Hexagonal MnNi6Cd from first principles

MnNi6Cd was derived from MnNi6Zn (P-6m2) by replacing Zn by Cd.

Structure relaxed by r2SCAN in the program VASP. Also run on that structure: r2SCAN-L (VASP). Relaxed separately: PBEsol (VASP) and the machine-learned potential PET-OMat-S.

Computing times, on virtual CPUs of a shared Intel Xeon server
Method | k-points | One run
r2SCAN (VASP) | 9×9×9 | 3.2 min on 12 CPUs
PBEsol (VASP) | 9×9×9 | 3.1 min on 2 CPUs
r2SCAN-L (VASP) | 9×9×9 | 18 min on 6 CPUs
PET-OMat-S | n/a | under 1 s on 1 CPU
One run is the wall time to compute the 8-atom cell from scratch, at fixed geometry with those k-points, plus any analysis of its bands, orbitals and charges, which differs between methods.

r2SCAN tends to overstate a metal's moments. The formation energy's elemental references include antiferromagnetic fcc Mn. r2SCAN-L is an orbital-free form of r2SCAN, which takes the density's Laplacian in place of the kinetic energy density. The density of states is a broadened average over interpolated bands, and can be 20% or more from the value at the Fermi level itself. Bulk MnNi6Cd was computed with parallel spins. At its relaxed geometry under PBEsol, one antiparallel start ends about 20 meV per magnetic atom higher, and no other order was tried. That test may not hold for r2SCAN, which finds much larger moments.

The crystal is hexagonal (P-6m2). Its primitive cell in fractional coordinates:
a, b, c = 5.177, 5.177, 4.143 Å; α, β, γ = 90°, 90°, 120°
Mn 0 0 0
Ni 0.51 0.49 0
Ni 0.9801 0.49 0
Ni 0.51 0.0199 0
Ni 0.8289 0.1711 0.5
Ni 0.3422 0.1711 0.5
Ni 0.8289 0.6578 0.5
Cd 0.3333 0.6667 0.5

Property | r2SCAN | PBEsol | PET-OMat-S | r2SCAN-L
Formation energy (eV/atom) | 0.007 | 0.058 | 0.038 | n/a
Spin moment per atom (μB) | 0.90 | 0.73 | n/a | 0.84
Volume per atom (Å³) | 12.02 | 11.65 | 12.16 | n/a
Bulk modulus (GPa) | n/a | n/a | 155 | n/a
Density of states at E_F (states/eV per atom) | 0.67 | 1.04 | n/a | 0.80

It has no band gap in r2SCAN, and the states at the Fermi level are mainly Ni d.

At 0 K, PET-OMat-S finds no imaginary vibration in a supercell of 64 atoms.